Relaxed structures: UCu2Ge2

In UCu2Ge2, one U atom in 5 was replaced by Y or Hf. All runs used one cell of 25 atoms, in which the atoms and the lattice relaxed.

Y substituting for U in UCu2Ge2 (I4/mmm), 1 in 5, spin-polarized, relaxed in PBEsol:
{"group": "I4/m", "cell": {"a": 8.91, "c": 10.235}, "sites": [["Cu", "4d", 0, 0.5, 0.25], ["Cu", "16i", 0.0995, 0.1993, 0.2481], ["Ge", "4e", 0, 0, 0.3806], ["Ge", "16i", 0.1009, 0.6986, 0.1197], ["U", "8h", 0.0986, 0.701, 0.5], ["Y", "2a", 0, 0, 0]]}

Hf substituting for U in UCu2Ge2 (I4/mmm), 1 in 5, spin-polarized, relaxed in PBEsol:
{"group": "I4/m", "cell": {"a": 8.791, "c": 10.345}, "sites": [["Cu", "4d", 0, 0.5, 0.25], ["Cu", "16i", 0.0995, 0.1985, 0.2485], ["Ge", "4e", 0, 0, 0.3823], ["Ge", "16i", 0.1, 0.7017, 0.1181], ["Hf", "2a", 0, 0, 0], ["U", "8h", 0.0983, 0.6995, 0.5]]}
